Crystal record: Sb2POCl (P4/nmm)

The starting structure is that of Bi2OS2 (P4/nmm), with S replaced by equal parts of P and Cl and Bi replaced by Sb in one ordered arrangement.

Structure relaxed by PBEsol in the program Quantum ESPRESSO. Relaxed separately: the machine-learned potential SevenNet-0.

Computing times, on virtual CPUs of a shared server
Method | k-points | One run
PBEsol (Quantum ESPRESSO) | 9×9×3 | 90 s on 6 CPUs
SevenNet-0 | n/a | under 1 s on 1 CPU
One run is the wall time to compute the 10-atom cell from scratch, at fixed geometry with those k-points, plus any analysis of its bands, orbitals and charges, which differs between methods.

The density of states is a broadened average over interpolated bands, and can be 20% or more from the value at the Fermi level itself. The formation energy's elemental references include orthorhombic P.

Method | Formation energy (eV/atom) | Volume per atom (Å³) | Density of states at E_F (states/eV per atom)
PBEsol | −0.630 | 20.49 | 0.18
SevenNet-0 | −0.666 | 22.21 | n/a

It has no band gap in PBEsol, and the states at the Fermi level are mainly Sb p and P p.

At 0 K, SevenNet-0 finds it unstable, with imaginary vibration at the zone centre (down to 62i cm⁻¹).

The crystal is tetragonal, P4/nmm (No. 129, origin choice 1), with a = 3.879 Å, c = 13.617 Å. Its sites are O 2b (0, 0, 1/2); P 2c (0, 1/2, 0.1042); Cl 2c (1/2, 0, 0.3172); Sb 2c (1/2, 0, 0.0855), 2c (0, 1/2, 0.4141).